Relaxed structures: NiAg

The outermost plane of Ag on both faces of a (110) film of NiAg was replaced by Li, Cu or Au. The film has 8 atoms in its cell. They relaxed, at the in-plane lattice that an earlier step gave it.

A (110) film of NiAg, about 8 Å thick, spin-polarized, relaxed in PBEsol (VASP):
8
Lattice="2.9959 0 0 0 4.2369 0 0 0 19.3581" pbc="T T F"
Ag 1.498 0 6.193
Ni 0 2.118 6.76
Ni 0 0 8.281
Ag 1.498 2.118 8.829
Ag 1.498 0 10.529
Ni 0 2.118 11.077
Ni 0 0 12.598
Ag 1.498 2.118 13.165

A (110) film of NiAg, about 8 Å thick, with Li for the outermost Ag, spin-polarized, relaxed in PBEsol (VASP):
8
Lattice="2.9959 0 0 0 4.2369 0 0 0 19.9785" pbc="T T F"
Li 1.498 0 6.388
Ni 0 2.118 7.191
Ni 0 0 8.407
Ag 1.498 2.118 9.195
Ag 1.498 0 10.784
Ni 0 2.118 11.571
Ni 0 0 12.787
Li 1.498 2.118 13.59

A (110) film of NiAg, about 8 Å thick, with Cu for the outermost Ag, spin-polarized, relaxed in PBEsol (VASP):
8
Lattice="2.9959 0 0 0 4.2369 0 0 0 19.9785" pbc="T T F"
Cu 1.498 0 6.816
Ni 0 2.118 7.054
Ni 0 0 8.633
Ag 1.498 2.118 9.113
Ag 1.498 0 10.866
Ni 0 2.118 11.346
Ni 0 0 12.925
Cu 1.498 2.118 13.163

A (110) film of NiAg, about 8 Å thick, with Au for the outermost Ag, spin-polarized, relaxed in PBEsol (VASP):
8
Lattice="2.9959 0 0 0 4.2369 0 0 0 19.9785" pbc="T T F"
Au 1.498 0 6.669
Ni 0 2.118 6.958
Ni 0 0 8.724
Ag 1.498 2.118 9.074
Ag 1.498 0 10.904
Ni 0 2.118 11.254
Ni 0 0 13.021
Au 1.498 2.118 13.31
